Relaxed structures: BiP

Films of BiP with (11-20) faces were cut to different thicknesses. Each has the bulk's composition, and bare surfaces. The in-plane lattice was held at the bulk's, and all atoms relaxed.

The (11-20) surface of BiP (R3m), 6.1 Å film, relaxed in PBEsol (GPAW):
6
Lattice="5.8285 -0.0027 0 -0.1569 4.1742 0 0 0 17.0691" pbc="T T F"
P 4.17 0.049 6.636
Bi 1.539 4.132 6.618
P 1.284 2.043 8.535
Bi 4.311 2.11 8.535
P 4.17 0.049 10.434
Bi 1.539 4.132 10.451

The (11-20) surface of BiP (R3m), 8.1 Å film, relaxed in PBEsol (GPAW):
8
Lattice="5.8285 -0.0027 0 -0.1569 4.1742 0 0 0 19.1036" pbc="T T F"
Bi 1.433 4.168 6.4
P 4.264 0.007 6.832
P 1.266 2.083 8.087
Bi 4.38 2.085 8.524
Bi 1.544 -0.001 10.579
P 4.102 4.169 11.017
P 1.271 2.095 12.272
Bi 4.426 2.079 12.704

The (11-20) surface of BiP (R3m), 10.2 Å film, relaxed in PBEsol (GPAW):
10
Lattice="5.8285 -0.0027 0 -0.1569 4.1742 0 0 0 21.1381" pbc="T T F"
P 4.221 0.041 6.639
Bi 1.51 4.145 6.646
P 1.279 2.057 8.456
Bi 4.342 2.096 8.451
P 4.174 0.047 10.569
Bi 1.481 4.134 10.569
P 1.279 2.057 12.682
Bi 4.342 2.096 12.687
P 4.221 0.041 14.499
Bi 1.51 4.145 14.492

The (11-20) surface of BiP (R3m), 12.2 Å film, relaxed in PBEsol (GPAW):
12
Lattice="5.8285 -0.0027 0 -0.1569 4.1742 0 0 0 23.1727" pbc="T T F"
P 4.25 0.015 6.508
Bi 1.616 0 6.718
Bi 4.36 2.08 8.256
P 1.265 2.099 8.441
P 4.258 0.001 10.598
Bi 1.423 4.146 10.789
Bi 4.416 2.057 12.384
P 1.265 2.089 12.575
P 4.258 0.01 14.731
Bi 1.367 4.169 14.916
Bi 4.452 2.086 16.455
P 1.257 2.103 16.665
